Hexagonal PrCo9P5 from first principles

The starting structure is that of SrNi9P5 (P63/mmc), with Sr replaced by Pr, and Ni replaced by Co.

Method
VASP relaxed the atoms and the lattice in PBE, with PBE PAW potentials (P, Co, Pr_3), a 520 eV cutoff, Gaussian smearing of 0.1 eV and 5×5×3 k-points along the computed cell's own vectors. The spins are collinear and spin–orbit coupling is left out, so no moment has an orbital part. An atom's moment is the part within a sphere round it, so the atoms' moments needn't add up to the cell's.

Computing times, on virtual CPUs of a shared server
Method | k-points | Work | Runs | Total CPU time
PBE (VASP) | 5×5×3 | 1 cell of 30 atoms, relaxed | 2 | 1.8 h
A total includes any relaxation, mostly from another method's geometry, and further runs for band edges, spin states, other properties or references, whose cells and meshes can differ.

The 4f electrons of Pr are frozen in the core, as in Pr³⁺, so no computed moment includes theirs. By Hund's rules the free ion has 3.2 μB, from spin and orbit together, and a crystal's field can lower that. The PBE formation energy is against the pure elements, each relaxed by the same method, and has no fitted corrections. In a test on known compounds, such values lay typically 0.05 eV per atom from measured enthalpies, and over 0.18 in one case of ten. It doesn't show whether the crystal is stable against other compounds.

Results
Property | Method and value
Net spin moment of the 30-atom cell, without the 4f electrons of Pr | PBE gives 0.00 μB
Formation energy | PBE gives −0.682 eV/atom
Volume | PBE gives 12.60 Å³ per atom

In PBE the state given has no atom with a moment of 0.1 μB or more, and no gap or one of under 0.1 eV. Its spins started with sizes of 2.5 μB on Co. The crystal was relaxed from a start with parallel spins. No antiparallel start was tried, and one might keep its moments. The relaxation kept the symmetry of the atoms and their starting spins. Any distortions of under 0.02 Å were then averaged out.

Structure
The crystal is hexagonal, P63/mmc (No. 194), with a = 6.668 Å, c = 9.813 Å. These and the sites are of the conventional cell, and the computed one has 30 atoms.

Element | Site | Position | Spin moment in PBE, without the 4f electrons of Pr (μB)
P | 6h | 0.3299, 0.1650, 1/4 | 0.00
P | 4f | 1/3, 2/3, 0.0662 | 0.00
Co | 12k | 0.5395, 0.0790, 0.1157 | 0.00
Co | 6h | 0.2009, 0.4018, 1/4 | 0.00
Pr | 2a | 0, 0, 0 | 0.00